Relaxed structures: PtSSe

In PtSSe, every Pt atom was replaced by Zr, Hf, W or Re. Each began in the structure of PtSSe, and the atoms and the lattice relaxed within its symmetry.

PtSSe (C2/m), relaxed in r2SCAN+rVV10 (our DFT code):
{"group": "C2/m", "cell": {"a": 11.551, "b": 3.601, "c": 6.245, "beta": 99.28}, "sites": [["Pt", "2a", 0, 0, 0], ["Pt", "2d", 0, 0.5, 0.5], ["S", "4i", 0.1035, 0.5, 0.8625], ["Se", "4i", 0.1222, 0, 0.3709]]}

PtSSe (C2/m), relaxed in LDA (SIESTA):
{"group": "C2/m", "cell": {"a": 11.076, "b": 3.577, "c": 6.228, "beta": 98.63}, "sites": [["Pt", "2a", 0, 0, 0], ["Pt", "2d", 0, 0.5, 0.5], ["S", "4i", 0.1065, 0.5, 0.859], ["Se", "4i", 0.1303, 0, 0.3687]]}

ZrSSe (C2/m), relaxed in r2SCAN+rVV10 (our DFT code):
{"group": "C2/m", "cell": {"a": 12.608, "b": 3.731, "c": 6.462, "beta": 98.37}, "sites": [["S", "4i", 0.1127, 0.5, 0.8647], ["Se", "4i", 0.1285, 0, 0.3704], ["Zr", "2a", 0, 0, 0], ["Zr", "2d", 0, 0.5, 0.5]]}

ZrSSe (C2/m), relaxed in rVV10 (our DFT code):
{"group": "C2/m", "cell": {"a": 12.543, "b": 3.76, "c": 6.516, "beta": 97.72}, "sites": [["S", "4i", 0.1143, 0.5, 0.8622], ["Se", "4i", 0.1314, 0, 0.3677], ["Zr", "2a", 0, 0, 0], ["Zr", "2d", 0, 0.5, 0.5]]}

ZrSSe (C2/m), relaxed in optPBE-vdW (VASP):
{"group": "C2/m", "cell": {"a": 12.859, "b": 3.751, "c": 6.498, "beta": 97.77}, "sites": [["S", "4i", 0.1115, 0.5, 0.8625], ["Se", "4i", 0.1279, 0, 0.368], ["Zr", "2a", 0, 0, 0], ["Zr", "2d", 0, 0.5, 0.5]]}

HfSSe (C2/m), relaxed in r2SCAN+rVV10 (our DFT code):
{"group": "C2/m", "cell": {"a": 12.635, "b": 3.69, "c": 6.39, "beta": 98.25}, "sites": [["Hf", "2a", 0, 0, 0], ["Hf", "2d", 0, 0.5, 0.5], ["S", "4i", 0.112, 0.5, 0.8644], ["Se", "4i", 0.1276, 0, 0.3701]]}

HfSSe (C2/m), relaxed in rVV10 (our DFT code):
{"group": "C2/m", "cell": {"a": 12.574, "b": 3.729, "c": 6.459, "beta": 97.78}, "sites": [["Hf", "2a", 0, 0, 0], ["Hf", "2d", 0, 0.5, 0.5], ["S", "4i", 0.1136, 0.5, 0.8625], ["Se", "4i", 0.1305, 0, 0.3682]]}

HfSSe (C2/m), relaxed in optPBE-vdW (VASP):
{"group": "C2/m", "cell": {"a": 12.874, "b": 3.715, "c": 6.434, "beta": 97.74}, "sites": [["Hf", "2a", 0, 0, 0], ["Hf", "2d", 0, 0.5, 0.5], ["S", "4i", 0.1107, 0.5, 0.8625], ["Se", "4i", 0.127, 0, 0.3681]]}

WSSe (C2/m), unstable to distortion according to a learned potential, relaxed in r2SCAN+rVV10 (our DFT code):
{"group": "C2/m", "cell": {"a": 12.851, "b": 3.239, "c": 5.615, "beta": 97.49}, "sites": [["S", "4i", 0.1206, 0.5, 0.8693], ["Se", "4i", 0.1352, 0, 0.3727], ["W", "2a", 0, 0, 0], ["W", "2d", 0, 0.5, 0.5]]}

WSSe (C2/m), unstable to distortion according to a learned potential, relaxed in rVV10 (our DFT code):
{"group": "C2/m", "cell": {"a": 12.95, "b": 3.278, "c": 5.683, "beta": 97.2}, "sites": [["S", "4i", 0.1218, 0.5, 0.8682], ["Se", "4i", 0.1375, 0, 0.3714], ["W", "2a", 0, 0, 0], ["W", "2d", 0, 0.5, 0.5]]}

WSSe (C2/m), unstable to distortion according to a learned potential, relaxed in optPBE-vdW (VASP):
{"group": "C2/m", "cell": {"a": 13.175, "b": 3.272, "c": 5.672, "beta": 97.15}, "sites": [["S", "4i", 0.119, 0.5, 0.8677], ["Se", "4i", 0.1342, 0, 0.3711], ["W", "2a", 0, 0, 0], ["W", "2d", 0, 0.5, 0.5]]}

ReSSe (C2/m), unstable to distortion according to a learned potential, relaxed in rVV10 (our DFT code):
{"group": "C2/m", "cell": {"a": 13.143, "b": 3.192, "c": 5.536, "beta": 96.69}, "sites": [["Re", "2a", 0, 0, 0], ["Re", "2d", 0, 0.5, 0.5], ["S", "4i", 0.1223, 0.5, 0.867], ["Se", "4i", 0.1388, 0, 0.3704]]}

ReSSe (C2/m), unstable to distortion according to a learned potential, relaxed in optPBE-vdW (VASP):
{"group": "C2/m", "cell": {"a": 13.438, "b": 3.176, "c": 5.503, "beta": 96.55}, "sites": [["Re", "2a", 0, 0, 0], ["Re", "2d", 0, 0.5, 0.5], ["S", "4i", 0.1198, 0.5, 0.8666], ["Se", "4i", 0.1355, 0, 0.3701]]}

ReSSe (C2/m), unstable to distortion according to a learned potential, relaxed in LDA (SIESTA):
{"group": "C2/m", "cell": {"a": 12.922, "b": 3.078, "c": 5.319, "beta": 96.24}, "sites": [["Re", "2a", 0, 0, 0], ["Re", "2d", 0, 0.5, 0.5], ["S", "4i", 0.1251, 0.5, 0.8668], ["Se", "4i", 0.1432, 0, 0.3706]]}

HfSSe (C2/m), held on the lattice of PtSSe, relaxed in r2SCAN+rVV10 (our DFT code):
{"group": "C2/m", "cell": {"a": 11.556, "b": 3.601, "c": 6.246, "beta": 99.28}, "sites": [["Hf", "2a", 0, 0, 0], ["Hf", "2d", 0, 0.5, 0.5], ["S", "4i", 0.1246, 0.5, 0.8706], ["Se", "4i", 0.1388, 0, 0.3742]]}

HfSSe (C2/m), held on the lattice of PtSSe, relaxed in rVV10 (our DFT code):
{"group": "C2/m", "cell": {"a": 11.464, "b": 3.672, "c": 6.374, "beta": 99.08}, "sites": [["Hf", "2a", 0, 0, 0], ["Hf", "2d", 0, 0.5, 0.5], ["S", "4i", 0.1253, 0.5, 0.8692], ["Se", "4i", 0.1404, 0, 0.3724]]}

HfSSe (C2/m), held on the lattice of PtSSe, relaxed in optPBE-vdW (VASP):
{"group": "C2/m", "cell": {"a": 11.805, "b": 3.658, "c": 6.346, "beta": 98.95}, "sites": [["Hf", "2a", 0, 0, 0], ["Hf", "2d", 0, 0.5, 0.5], ["S", "4i", 0.122, 0.5, 0.8686], ["Se", "4i", 0.1374, 0, 0.3727]]}
